Relaxed structures: In5AsSb4

One point defect at a time was put into In5AsSb4: In vacancy (site 2 of 5); Sb vacancy (site 2 of 4); H interstitial. The perfect cell has 30 atoms. Its lattice was held, and the atoms relaxed.

In5AsSb4 (Cm), relaxed in PBEsol:
{"group": "Cm", "cell": {"a": 15.08, "b": 4.566, "c": 11.131, "beta": 119.74}, "sites": [["As", "2a", 0.2981, 0.5, 0.9483], ["In", "2a", 0.1027, 0.5, 0.4031], ["In", "2a", 0.2082, 0, 0.8152], ["In", "2a", 0.2975, 0.5, 0.1855], ["In", "2a", 0.4026, 0, 0.5977], ["In", "2a", 0.4892, 0.5, 0.9985], ["Sb", "2a", 0.0026, 0, 0.7542], ["Sb", "2a", 0.0973, 0.5, 0.147], ["Sb", "2a", 0.2036, 0, 0.5585], ["Sb", "2a", 0.3981, 0, 0.3421]]}

A neutral In vacancy (site 2 of 5) in In5AsSb4 (Cm), 30-atom cell, relaxed in r2SCAN:
29
Lattice="-7.581 -6.8779 0.0114 -7.581 6.8779 0.0114 5.5281 0 -9.7357" pbc="T T T"
Sb -1.362 -4.561 -8.309
Sb -1.468 0 -8.284
Sb -1.362 4.561 -8.309
In -6.103 -2.192 -7.852
In 1.379 0 -7.903
In -6.103 2.192 -7.852
Sb -5.468 -4.58 -6.375
Sb -5.468 4.58 -6.375
Sb -5.722 0 -6.072
In -2.683 -4.688 -5.752
In -2.891 0 -5.789
In -2.683 4.688 -5.752
Sb -2.066 -2.295 -4.298
Sb -9.186 0 -4.256
Sb -2.066 2.295 -4.298
In -6.838 -4.483 -3.864
In -6.838 4.483 -3.864
Sb -6.253 -1.988 -2.543
Sb -6.253 1.988 -2.543
Sb -13.724 0 -2.403
In -10.882 0 -1.913
In -3.502 -2.298 -1.796
In -3.502 2.298 -1.796
As -10.361 -2.276 -0.49
As -2.781 0 -0.496
As -10.361 2.276 -0.49
In -7.714 -2.289 -0.1
In -7.714 2.289 -0.1
In -0.14 0 -0.014

A neutral In vacancy (site 2 of 5) in In5AsSb4 (Cm), 30-atom cell, relaxed in PBEsol:
29
Lattice="-7.5398 -6.8483 0.015 -7.5398 6.8483 0.015 5.5028 0 -9.6759" pbc="T T T"
Sb -1.337 -4.532 -8.261
Sb -1.337 4.532 -8.261
Sb -1.475 0 -8.24
In -6.053 -2.172 -7.772
In 1.361 0 -7.846
In -6.053 2.172 -7.772
Sb -5.417 -4.565 -6.316
Sb -5.417 4.565 -6.316
Sb -5.741 0 -5.937
In -2.9 0 -5.757
In -2.634 -4.685 -5.705
In -2.634 4.685 -5.705
Sb -2.056 -2.281 -4.264
Sb -2.056 2.281 -4.264
Sb -9.016 0 -4.194
In -6.796 -4.451 -3.82
In -6.796 4.451 -3.82
Sb -6.257 -1.898 -2.599
Sb -6.257 1.898 -2.599
Sb -13.644 0 -2.385
In -10.808 0 -1.906
In -3.519 -2.278 -1.787
In -3.519 2.278 -1.787
As -10.318 -2.272 -0.483
As -2.775 0 -0.49
As -10.318 2.272 -0.483
In -7.666 -2.282 -0.133
In -7.666 2.282 -0.133
In -0.135 0 -0.011

A neutral Sb vacancy (site 2 of 4) in In5AsSb4 (Cm), 30-atom cell, relaxed in r2SCAN:
29
Lattice="-7.581 -6.8779 0.0114 -7.581 6.8779 0.0114 5.5281 0 -9.7357" pbc="T T T"
In -2.245 -6.641 -9.364
In -2.245 -2.53 -9.364
Sb -1.45 0.002 -8.269
Sb -1.45 4.583 -8.269
In -6.21 -2.326 -7.97
In 1.371 0.033 -7.981
In -5.637 2.293 -7.758
In -2.549 -4.585 -6.732
Sb -5.429 -4.585 -6.436
Sb -5.522 -0.1 -6.309
Sb -5.522 4.685 -6.309
In -2.704 -0.015 -5.733
In -2.704 4.6 -5.733
Sb -2.129 -2.496 -4.504
Sb -9.71 0.203 -4.493
Sb -1.993 2.293 -4.266
In -6.729 -4.585 -3.862
In -6.972 -0.05 -3.813
In -6.972 4.636 -3.813
Sb -6.17 2.293 -2.417
Sb -6.274 -2.332 -2.187
Sb -13.855 0.04 -2.176
In -3.428 -2.291 -1.908
In -11.009 -0.002 -1.897
In -3.385 2.293 -1.779
As -10.329 -2.287 -0.504
As -2.748 -0.005 -0.515
As -10.362 2.293 -0.537
In -7.719 2.293 -0.056

A neutral Sb vacancy (site 2 of 4) in In5AsSb4 (Cm), 30-atom cell, relaxed in PBEsol:
29
Lattice="-7.5398 -6.8483 0.015 -7.5398 6.8483 0.015 5.5028 0 -9.6759" pbc="T T T"
In -2.214 -6.47 -9.392
In -2.214 -2.661 -9.392
Sb -1.456 -0.096 -8.26
Sb -1.456 4.662 -8.26
In -6.191 -2.314 -7.912
In 1.349 0.031 -7.927
In -5.708 2.283 -7.681
In -2.472 -4.566 -6.538
Sb -5.374 -4.566 -6.41
Sb -5.49 -0.109 -6.251
Sb -5.49 4.675 -6.251
In -2.676 -0.006 -5.721
In -2.676 4.572 -5.721
Sb -2.127 -2.456 -4.439
Sb -9.667 0.174 -4.424
Sb -1.955 2.283 -4.251
In -6.659 -4.566 -3.868
In -6.932 -0.05 -3.781
In -6.932 4.615 -3.781
Sb -6.163 2.283 -2.383
Sb -6.215 -2.329 -2.199
Sb -13.755 0.046 -2.184
In -3.384 -2.277 -1.855
In -10.924 -0.006 -1.84
In -3.385 2.283 -1.788
As -10.276 -2.302 -0.49
As -2.736 0.019 -0.505
As -10.321 2.283 -0.496
In -7.691 2.283 -0.01

A neutral H interstitial in In5AsSb4 (Cm), 30-atom cell, relaxed in r2SCAN:
31
Lattice="-7.581 -6.8779 0.0114 -7.581 6.8779 0.0114 5.5281 0 -9.7357" pbc="T T T"
In -2.189 2.323 -9.681
Sb -1.396 -4.566 -8.281
Sb -1.363 0.04 -8.268
Sb -1.4 4.626 -8.257
In 1.435 0.043 -7.882
In -6.166 2.311 -7.89
In -6.195 -2.235 -7.78
Sb -5.459 -4.55 -6.369
Sb -5.509 4.612 -6.392
Sb -5.481 0.064 -6.333
In -2.7 -4.543 -5.779
In -2.71 -0.006 -5.795
In -2.767 4.624 -5.784
Sb -2.03 -2.266 -4.263
Sb -9.643 0.031 -4.28
Sb -2.017 2.316 -4.343
In -6.809 -4.578 -3.89
In -6.858 0.024 -3.879
In -6.811 4.625 -3.903
Sb -6.155 -2.269 -2.406
Sb -13.743 0.025 -2.361
Sb -6.245 2.327 -2.368
In -3.506 1.851 -2.011
In -3.389 -2.322 -1.777
In -10.978 0.173 -1.795
H -10.662 -3.106 -1.129
As -2.741 -0.093 -0.436
As -10.33 2.353 -0.429
As -10.243 -1.892 -0.252
In -7.6 -2.255 0.012
In -0.114 0.021 -0.011

A neutral H interstitial in In5AsSb4 (Cm), 30-atom cell, relaxed in PBEsol:
31
Lattice="-7.5398 -6.8483 0.015 -7.5398 6.8483 0.015 5.5028 0 -9.6759" pbc="T T T"
In -2.172 2.313 -9.608
Sb -1.384 -4.547 -8.224
Sb -1.356 0.035 -8.213
Sb -1.39 4.608 -8.199
In 1.426 0.045 -7.83
In -6.129 2.299 -7.835
In -6.159 -2.229 -7.726
Sb -5.476 4.592 -6.353
Sb -5.425 -4.531 -6.324
Sb -5.444 0.062 -6.293
In -2.68 -4.522 -5.736
In -2.69 -0.008 -5.749
In -2.75 4.607 -5.741
Sb -1.999 2.309 -4.317
Sb -2.013 -2.256 -4.229
Sb -9.586 0.033 -4.246
In -6.764 -4.56 -3.858
In -6.814 0.027 -3.852
In -6.766 4.609 -3.876
Sb -6.12 -2.257 -2.391
Sb -13.665 0.025 -2.337
Sb -6.218 2.321 -2.348
In -3.493 1.831 -2.009
In -3.372 -2.309 -1.764
In -10.914 0.175 -1.775
H -10.623 -3.094 -1.152
As -2.726 -0.094 -0.429
As -10.273 2.347 -0.42
As -10.188 -1.885 -0.245
In -7.559 -2.252 0.013
In -0.111 0.022 -0.008
